Relaxed structures: WMoO6

Biaxial strain was applied to WMoO6 in the (110) plane. Positive strain is tensile. The atoms and the rest of the lattice relaxed, so that the only stress is the imposed one.

WMoO6 (P4cc), -2% biaxial strain in the (110) plane, relaxed in PBEsol:
{"group": "Ccc2", "cell": {"a": 7.206, "b": 7.297, "c": 7.816}, "sites": [["Mo", "4a", 0, 0, 0.2882], ["O", "4a", 0, 0, 0.0077], ["O", "4b", 0, 0.5, 0.4904], ["O", "8d", 0.061, 0.2495, 0.2499], ["O", "8d", 0.2492, 0.0622, 0.7495], ["W", "4b", 0, 0.5, 0.215]]}

WMoO6 (P4cc), -1% biaxial strain in the (110) plane, relaxed in PBEsol:
{"group": "Ccc2", "cell": {"a": 7.28, "b": 7.321, "c": 7.895}, "sites": [["Mo", "4a", 0, 0, 0.2886], ["O", "4a", 0, 0, 0.0057], ["O", "4b", 0, 0.5, 0.4922], ["O", "8d", 0.0547, 0.2495, 0.2499], ["O", "8d", 0.2493, 0.0552, 0.7497], ["W", "4b", 0, 0.5, 0.2143]]}

WMoO6 (P4cc), +1% biaxial strain in the (110) plane, relaxed in PBEsol:
{"group": "Ccc2", "cell": {"a": 7.391, "b": 7.427, "c": 8.055}, "sites": [["Mo", "4a", 0, 0, 0.2108], ["O", "4a", 0, 0, 0.4985], ["O", "4b", 0, 0.5, 0.0037], ["O", "8d", 0.036, 0.2496, 0.25], ["O", "8d", 0.2494, 0.0361, 0.7501], ["W", "4b", 0, 0.5, 0.2869]]}

WMoO6 (P4cc), +2% biaxial strain in the (110) plane, relaxed in PBEsol:
{"group": "Ccc2", "cell": {"a": 7.445, "b": 7.5, "c": 8.135}, "sites": [["Mo", "4a", 0, 0, 0.2104], ["O", "4a", 0, 0, 0.0005], ["O", "4b", 0, 0.5, 0.0017], ["O", "8d", 0.0138, 0.2512, 0.2501], ["O", "8d", 0.248, 0.0138, 0.7498], ["W", "4b", 0, 0.5, 0.2875]]}

WMoO6 (P4cc), +2% biaxial strain in the (110) plane, other dimensions held, relaxed in PBEsol:
{"group": "Ccc2", "cell": {"a": 7.353, "b": 7.5, "c": 8.135}, "sites": [["Mo", "4a", 0, 0, 0.21], ["O", "4a", 0, 0, 0], ["O", "4b", 0, 0.5, 0.0022], ["O", "8d", 0.0305, 0.2503, 0.2499], ["O", "8d", 0.2488, 0.031, 0.7501], ["W", "4b", 0, 0.5, 0.2879]]}
